Relaxed structures: Ta2TiNb12

A uniaxial stress strained Ta2TiNb12 along [001]. Positive strain is tensile. The atoms and the rest of the lattice relaxed, so that the only stress is the imposed one.

Ta2TiNb12 (I4/m), -0.75% uniaxial strain along [001], relaxed in r2SCAN:
{"group": "I4/m", "cell": {"a": 7.391, "c": 9.834}, "sites": [["Nb", "8h", 0.1059, 0.302, 0], ["Nb", "16i", 0.1034, 0.3026, 0.333], ["Ta", "4e", 0, 0, 0.168], ["Ti", "2b", 0, 0, 0.5]]}

Ta2TiNb12 (I4/m), -0.75% uniaxial strain along [001], relaxed in PBEsol:
{"group": "I4/m", "cell": {"a": 7.322, "c": 9.743}, "sites": [["Nb", "8h", 0.1053, 0.3015, 0], ["Nb", "16i", 0.1026, 0.3023, 0.333], ["Ta", "4e", 0, 0, 0.168], ["Ti", "2b", 0, 0, 0.5]]}

Ta2TiNb12 (I4/m), -0.75% uniaxial strain along [001], relaxed in HSE06:
{"group": "I4/m", "cell": {"a": 7.366, "c": 9.822}, "sites": [["Nb", "8h", 0.108, 0.3035, 0], ["Nb", "16i", 0.1048, 0.3035, 0.3333], ["Ta", "4e", 0, 0, 0.1684], ["Ti", "2b", 0, 0, 0.5]]}

Ta2TiNb12 (I4/m), -1.5% uniaxial strain along [001], relaxed in r2SCAN:
{"group": "I4/m", "cell": {"a": 7.412, "c": 9.759}, "sites": [["Nb", "8h", 0.1057, 0.3019, 0], ["Nb", "16i", 0.1033, 0.3025, 0.3329], ["Ta", "4e", 0, 0, 0.1681], ["Ti", "2b", 0, 0, 0.5]]}

Ta2TiNb12 (I4/m), -1.5% uniaxial strain along [001], relaxed in PBEsol:
{"group": "I4/m", "cell": {"a": 7.342, "c": 9.669}, "sites": [["Nb", "8h", 0.1051, 0.3014, 0], ["Nb", "16i", 0.1025, 0.3023, 0.3331], ["Ta", "4e", 0, 0, 0.1682], ["Ti", "2b", 0, 0, 0.5]]}

Ta2TiNb12 (I4/m), -1.5% uniaxial strain along [001], relaxed in HSE06:
{"group": "I4/m", "cell": {"a": 7.388, "c": 9.748}, "sites": [["Nb", "8h", 0.1077, 0.3034, 0], ["Nb", "16i", 0.1047, 0.3034, 0.3331], ["Ta", "4e", 0, 0, 0.1682], ["Ti", "2b", 0, 0, 0.5]]}

Ta2TiNb12 (I4/m), -2.25% uniaxial strain along [001], relaxed in r2SCAN:
{"group": "I4/m", "cell": {"a": 7.433, "c": 9.685}, "sites": [["Nb", "8h", 0.1055, 0.3018, 0], ["Nb", "16i", 0.1033, 0.3025, 0.3329], ["Ta", "4e", 0, 0, 0.1682], ["Ti", "2b", 0, 0, 0.5]]}

Ta2TiNb12 (I4/m), -2.25% uniaxial strain along [001], relaxed in PBEsol:
{"group": "I4/m", "cell": {"a": 7.362, "c": 9.595}, "sites": [["Nb", "8h", 0.1049, 0.3014, 0], ["Nb", "16i", 0.1025, 0.3023, 0.3331], ["Ta", "4e", 0, 0, 0.1683], ["Ti", "2b", 0, 0, 0.5]]}

Ta2TiNb12 (I4/m), -2.25% uniaxial strain along [001], relaxed in HSE06:
{"group": "I4/m", "cell": {"a": 7.41, "c": 9.674}, "sites": [["Nb", "8h", 0.1073, 0.3032, 0], ["Nb", "16i", 0.1044, 0.3033, 0.3329], ["Ta", "4e", 0, 0, 0.1681], ["Ti", "2b", 0, 0, 0.5]]}

Ta2TiNb12 (I4/m), -2.25% uniaxial strain along [001], other dimensions held, relaxed in r2SCAN:
{"group": "I4/m", "cell": {"a": 7.371, "c": 9.685}, "sites": [["Nb", "8h", 0.1057, 0.3019, 0], ["Nb", "16i", 0.1032, 0.3024, 0.3331], ["Ta", "4e", 0, 0, 0.1683], ["Ti", "2b", 0, 0, 0.5]]}

Ta2TiNb12 (I4/m), -2.25% uniaxial strain along [001], other dimensions held, relaxed in PBEsol:
{"group": "I4/m", "cell": {"a": 7.303, "c": 9.595}, "sites": [["Nb", "8h", 0.1051, 0.3014, 0], ["Nb", "16i", 0.1023, 0.3022, 0.3332], ["Ta", "4e", 0, 0, 0.1682], ["Ti", "2b", 0, 0, 0.5]]}

Ta2TiNb12 (I4/m), -2.25% uniaxial strain along [001], other dimensions held, relaxed in HSE06:
{"group": "I4/m", "cell": {"a": 7.345, "c": 9.674}, "sites": [["Nb", "8h", 0.1076, 0.3032, 0], ["Nb", "16i", 0.1044, 0.3032, 0.3332], ["Ta", "4e", 0, 0, 0.1685], ["Ti", "2b", 0, 0, 0.5]]}
